Computed properties of AlB6N6Sb (Fmm2)

This crystal was modelled from AlB6N6P (Fmm2; itself made from BN by substitution) by replacing P by Sb.

PBE+D3(BJ): plane-wave DFT (VASP), gave the structure

Computing times, on virtual CPUs of a shared server
Method | k-points | One run
PBE+D3(BJ) (VASP) | 13×13×13 | 3.2 min on 12 CPUs
One run is the wall time to compute the 14-atom cell from scratch, at fixed geometry with those k-points, plus any analysis of its bands, orbitals and charges, which differs between methods.

An atom moved by 1.1 Å as the cell relaxed, so its bonds may not be those that it was built with. The cell's proportions changed by 23% as it relaxed. A machine-learned potential finds that this structure, once disturbed, distorts and gains at least 234 meV per atom. The density of states is a broadened average over interpolated bands, and can be 20% or more from the value at the Fermi level itself.

The crystal is orthorhombic (Fmm2). Its primitive cell in POSCAR format:
AlB6N6Sb
1.0
2.6105 0 0
-1.3053 -3.1855 0
-1.3053 0 -19.1638
B N Al Sb
6 6 1 1
Direct
0.989 0 0.978
0.5451 0 0.0901
0.1006 0 0.2013
0.7451 0 0.4901
0.3013 0 0.6026
0.4327 0 0.8655
0.0637 0 0.1274
0.2633 0 0.5267
0.8196 0 0.6391
0.3955 0 0.791
0.9514 0 0.9029
0.5075 0 0.0151
0.8667 0 0.7334
0.6851 0 0.3702

Property | PBE+D3(BJ)
Formation energy (eV/atom) | −0.593
Volume per atom (Å³) | 11.38
Density of states within 0.4 eV of E_F (states/eV per atom) | 0.11

It has no band gap in PBE+D3(BJ), and the states at the Fermi level are mainly B p and Sb p.